Relaxed structures: Zn2SSe

In Zn2SSe, one S atom in 8 (site 2 of 2) was replaced by Cl or Bi. All runs used one cell of 32 atoms, in which the atoms and the lattice relaxed.

Cl substituting for S (site 2 of 2) in Zn2SSe (R3m), 1 in 8, relaxed in r2SCAN (VASP):
{"group": "R3m", "cell": {"a": 7.892, "c": 38.426}, "sites": [["Cl", "3a", 0, 0, 0.686], ["S", "3a", 0, 0, 0.9384], ["S", "9b", 0.0023, 0.5012, 0.6858], ["S", "9b", 0.1668, 0.3337, 0.2718], ["Se", "3a", 0, 0, 0.1891], ["Se", "3a", 0, 0, 0.4363], ["Se", "9b", 0.1668, 0.3336, 0.5226], ["Se", "9b", 0.1685, 0.337, 0.7694], ["Zn", "3a", 0, 0, 0.253], ["Zn", "3a", 0, 0, 0.5006], ["Zn", "3a", 0, 0, 0.7521], ["Zn", "3a", 0, 0, 0.9989], ["Zn", "9b", 0.0261, 0.513, 0.9985], ["Zn", "9b", 0.1668, 0.3336, 0.8337], ["Zn", "9b", 0.1671, 0.3342, 0.5868], ["Zn", "9b", 0.1682, 0.3364, 0.0799]]}

Cl substituting for S (site 2 of 2) in Zn2SSe (R3m), 1 in 8, relaxed in PBEsol (VASP):
{"group": "R3m", "cell": {"a": 7.851, "c": 38.21}, "sites": [["Cl", "3a", 0, 0, 0.3142], ["S", "3a", 0, 0, 0.0615], ["S", "9b", 0.0004, 0.5002, 0.0616], ["S", "9b", 0.1679, 0.3358, 0.6476], ["Se", "3a", 0, 0, 0.5636], ["Se", "3a", 0, 0, 0.8108], ["Se", "9b", 0.0004, 0.5002, 0.8106], ["Se", "9b", 0.0037, 0.5018, 0.5639], ["Zn", "3a", 0, 0, 0.0009], ["Zn", "3a", 0, 0, 0.2485], ["Zn", "3a", 0, 0, 0.4994], ["Zn", "3a", 0, 0, 0.7468], ["Zn", "9b", 0.0002, 0.5001, 0.4997], ["Zn", "9b", 0.001, 0.5005, 0.7464], ["Zn", "9b", 0.0029, 0.5015, 0.2534], ["Zn", "9b", 0.1796, 0.3592, 0.3349]]}

Bi substituting for S (site 2 of 2) in Zn2SSe (R3m), 1 in 8, spin-polarized, relaxed in r2SCAN (VASP):
{"group": "R3m", "cell": {"a": 7.87, "c": 38.926}, "sites": [["Bi", "3a", 0, 0, 0.3118], ["S", "3a", 0, 0, 0.0612], ["S", "9b", 0.1672, 0.3344, 0.6475], ["S", "9b", 0.1693, 0.3385, 0.3964], ["Se", "3a", 0, 0, 0.5638], ["Se", "3a", 0, 0, 0.8108], ["Se", "9b", 0.0079, 0.504, 0.5617], ["Se", "9b", 0.1668, 0.3335, 0.1438], ["Zn", "3a", 0, 0, 0.0009], ["Zn", "3a", 0, 0, 0.2457], ["Zn", "3a", 0, 0, 0.5001], ["Zn", "3a", 0, 0, 0.7491], ["Zn", "9b", 0.0004, 0.5002, 0.747], ["Zn", "9b", 0.0007, 0.5004, 0.2532], ["Zn", "9b", 0.0018, 0.5009, 0.4992], ["Zn", "9b", 0.1796, 0.3591, 0.3367]]}

Bi substituting for S (site 2 of 2) in Zn2SSe (R3m), 1 in 8, spin-polarized, relaxed in PBEsol (VASP):
{"group": "R3m", "cell": {"a": 7.828, "c": 38.75}, "sites": [["Bi", "3a", 0, 0, 0.6883], ["S", "3a", 0, 0, 0.9389], ["S", "9b", 0.0013, 0.5006, 0.6858], ["S", "9b", 0.005, 0.5025, 0.9369], ["Se", "3a", 0, 0, 0.1892], ["Se", "3a", 0, 0, 0.4363], ["Se", "9b", 0.0003, 0.5001, 0.1896], ["Se", "9b", 0.1709, 0.3417, 0.7716], ["Zn", "3a", 0, 0, 0.251], ["Zn", "3a", 0, 0, 0.4999], ["Zn", "3a", 0, 0, 0.7545], ["Zn", "3a", 0, 0, 0.9992], ["Zn", "9b", 0.0257, 0.5128, 0.9966], ["Zn", "9b", 0.1669, 0.3338, 0.5864], ["Zn", "9b", 0.1672, 0.3343, 0.0799], ["Zn", "9b", 0.1675, 0.3351, 0.8341]]}
